Relaxed structures: CdSn3Se4

The Cd and Sn atoms of CdSn3Se4 were arranged in different patterns on the sites that they share. All patterns used one cell of 16 atoms with 8 of these sites, and the atoms and the lattice relaxed.

CdSn3Se4 (R-3m), relaxed in r2SCAN (VASP):
{"group": "R-3m", "cell": {"a": 4.214, "c": 40.962}, "sites": [["Cd", "3a", 0, 0, 0], ["Se", "6c", 0, 0, 0.1238], ["Se", "6c", 0, 0, 0.3712], ["Sn", "3b", 0, 0, 0.5], ["Sn", "6c", 0, 0, 0.2522]]}

CdSn3Se4 (R-3m), R3m order with 25% unlike pairs, relaxed in r2SCAN (VASP):
{"group": "R-3m", "cell": {"a": 4.216, "c": 81.827}, "sites": [["Cd", "6c", 0, 0, 0.4381], ["Se", "3a", 0, 0, 0], ["Se", "3b", 0, 0, 0.5], ["Se", "6c", 0, 0, 0.1237], ["Se", "6c", 0, 0, 0.2476], ["Se", "6c", 0, 0, 0.3761], ["Sn", "6c", 0, 0, 0.0642], ["Sn", "6c", 0, 0, 0.188], ["Sn", "6c", 0, 0, 0.3119]]}

CdSn3Se4 (R-3m), R3m order with 25% unlike pairs, relaxed in PBEsol (VASP):
{"group": "R-3m", "cell": {"a": 4.177, "c": 80.606}, "sites": [["Cd", "6c", 0, 0, 0.0618], ["Se", "3a", 0, 0, 0], ["Se", "3b", 0, 0, 0.5], ["Se", "6c", 0, 0, 0.1238], ["Se", "6c", 0, 0, 0.2526], ["Se", "6c", 0, 0, 0.3764], ["Sn", "6c", 0, 0, 0.1882], ["Sn", "6c", 0, 0, 0.312], ["Sn", "6c", 0, 0, 0.4357]]}

CdSn3Se4 (R-3m), R3m order with 12% unlike pairs, relaxed in r2SCAN (VASP):
{"group": "R-3m", "cell": {"a": 4.203, "c": 82.107}, "sites": [["Cd", "6c", 0, 0, 0.3142], ["Se", "3a", 0, 0, 0], ["Se", "3b", 0, 0, 0.5], ["Se", "6c", 0, 0, 0.1239], ["Se", "6c", 0, 0, 0.2523], ["Se", "6c", 0, 0, 0.3716], ["Sn", "6c", 0, 0, 0.0595], ["Sn", "6c", 0, 0, 0.1881], ["Sn", "6c", 0, 0, 0.4356]]}

CdSn3Se4 (R-3m), R3m order with 12% unlike pairs, relaxed in PBEsol (VASP):
{"group": "R-3m", "cell": {"a": 4.161, "c": 81.025}, "sites": [["Cd", "6c", 0, 0, 0.3142], ["Se", "3a", 0, 0, 0], ["Se", "3b", 0, 0, 0.5], ["Se", "6c", 0, 0, 0.1239], ["Se", "6c", 0, 0, 0.2523], ["Se", "6c", 0, 0, 0.3715], ["Sn", "6c", 0, 0, 0.0594], ["Sn", "6c", 0, 0, 0.1881], ["Sn", "6c", 0, 0, 0.4356]]}
